Relaxed structures: Hf5Zr2N7

The amount of Pb in Hf5Zr2N7 was varied, by putting it in place of one Hf atom (site 1 of 3) in cells of 28 and 14 atoms. In each cell the atoms and the lattice relaxed.

Pb substituting for Hf (site 1 of 3) in Hf5Zr2N7 (I4/mmm), 10% Pb, relaxed in r2SCAN:
28
Lattice="-3.2369 3.2369 0 -3.2386 -3.2386 0 1.6193 1.6193 16.1219" pbc="T T T"
Hf 0 0 0.004
N -3.238 -0.001 2.22
N 0 0 2.219
Hf -1.618 1.618 2.211
Hf -1.619 -1.619 2.332
N -1.618 1.618 4.424
Zr -3.238 -0.001 4.5
Zr 0 0 4.486
N -1.619 -1.619 4.615
Hf -1.619 -1.619 6.889
Pb -1.618 1.618 6.879
N -3.238 -0.001 6.975
N 0 0 6.976
N -1.619 -1.619 9.186
Hf -3.238 -0.001 9.315
Hf 0 0 9.328
N -1.618 1.618 9.356
Zr -1.619 -1.619 11.542
N -3.238 -0.001 11.543
N 0 0 11.542
Zr -1.618 1.618 11.622
Hf -3.238 -0.001 13.812
Hf 0 0 13.782
N -1.619 -1.619 13.883
N -1.618 1.618 13.899
N -3.238 -0.001 16.073
N 0 0 16.106
Hf -1.618 1.618 16.107

Pb substituting for Hf (site 1 of 3) in Hf5Zr2N7 (I4/mmm), 10% Pb, relaxed in PBEsol:
28
Lattice="-3.2168 3.2168 0 -3.2183 -3.2183 0 1.6091 1.6091 16.0146" pbc="T T T"
Hf 0 0 -0.001
N -3.218 -0.001 2.219
N 0 0 2.221
Hf -1.608 1.608 2.2
Hf -1.609 -1.609 2.298
N -1.608 1.608 4.402
Zr -3.218 -0.001 4.48
Zr 0 0 4.473
N -1.609 -1.609 4.564
Hf -1.609 -1.609 6.843
Pb -1.608 1.608 6.838
N -3.218 -0.001 6.912
N 0 0 6.912
N -1.609 -1.609 9.138
Hf -3.218 -0.001 9.253
Hf 0 0 9.257
N -1.608 1.608 9.286
Zr -1.609 -1.609 11.463
N -3.218 -0.001 11.477
N 0 0 11.473
Zr -1.608 1.608 11.533
Hf -3.218 -0.001 13.725
Hf 0 0 13.71
N -1.609 -1.609 13.772
N -1.608 1.608 13.795
N -3.218 -0.001 15.969
N 0 0 16.004
Hf -1.608 1.608 16.003

Pb substituting for Hf (site 1 of 3) in Hf5Zr2N7 (I4/mmm), 10% Pb, relaxed in HSE06:
28
Lattice="-3.2281 3.2281 0 -3.2307 -3.2307 0 1.6154 1.6154 16.0884" pbc="T T T"
Hf 0 0 0.009
N -3.229 -0.001 2.225
N 0 0 2.223
Hf -1.614 1.614 2.205
Hf -1.615 -1.615 2.341
N -1.614 1.614 4.425
Zr -3.229 -0.001 4.501
Zr 0 0 4.482
N -1.615 -1.615 4.602
Hf -1.615 -1.615 6.859
N -3.229 -0.001 6.949
N 0 0 6.949
Pb -1.614 1.614 6.87
N -1.615 -1.615 9.166
Hf -3.229 -0.001 9.291
Hf 0 0 9.311
N -1.614 1.614 9.339
Zr -1.615 -1.615 11.513
N -3.229 -0.001 11.518
N 0 0 11.518
Zr -1.614 1.614 11.597
Hf 0 0 13.746
Hf -3.229 -0.001 13.788
N -1.615 -1.615 13.85
N -1.614 1.614 13.862
N -3.229 -0.001 16.041
N 0 0 16.072
Hf -1.614 1.614 16.074

Pb substituting for Hf (site 1 of 3) in Hf5Zr2N7 (I4/mmm), 20% Pb, relaxed in r2SCAN:
14
Lattice="0 -3.189 0 -3.189 0 0 1.5945 -1.5945 -18.469" pbc="T T T"
N -1.595 -1.595 -16.476
Hf 0 -3.189 -16.446
Zr -1.595 -1.595 -14.261
N 0 -3.189 -14.166
Pb 0 -3.189 -10.362
N -1.595 -1.595 -9.373
Hf -1.595 -1.595 -7.331
N 0 -3.189 -7.072
N -1.595 -1.595 -4.9
Zr 0 -3.189 -4.815
Hf -1.595 -1.595 -2.585
N 0 -3.189 -2.482
Hf 0 -3.189 -0.26
N -1.595 -1.595 -0.285

Pb substituting for Hf (site 1 of 3) in Hf5Zr2N7 (I4/mmm), 20% Pb, relaxed in PBEsol:
14
Lattice="0 -3.1724 0 -3.1724 0 0 1.5862 -1.5862 -18.1425" pbc="T T T"
Hf 0 -3.172 -16.11
N -1.586 -1.586 -16.124
N 0 -3.172 -13.851
Zr -1.586 -1.586 -13.923
Pb 0 -3.172 -10.268
N -1.586 -1.586 -9.281
Hf -1.586 -1.586 -7.235
N 0 -3.172 -6.999
Zr 0 -3.172 -4.758
N -1.586 -1.586 -4.834
N 0 -3.172 -2.45
Hf -1.586 -1.586 -2.534
N -1.586 -1.586 -0.252
Hf 0 -3.172 -0.234

Pb substituting for Hf (site 1 of 3) in Hf5Zr2N7 (I4/mmm), 20% Pb, relaxed in HSE06:
14
Lattice="0 -3.1811 0 -3.1811 0 0 1.5906 -1.5906 -18.5639" pbc="T T T"
Hf 0 -3.181 -16.566
N -1.591 -1.591 -16.592
Zr -1.591 -1.591 -14.391
N 0 -3.181 -14.275
Pb 0 -3.181 -10.351
N -1.591 -1.591 -9.379
Hf -1.591 -1.591 -7.336
N 0 -3.181 -7.072
N -1.591 -1.591 -4.911
Zr 0 -3.181 -4.825
Hf -1.591 -1.591 -2.599
N 0 -3.181 -2.505
Hf 0 -3.181 -0.278
N -1.591 -1.591 -0.305
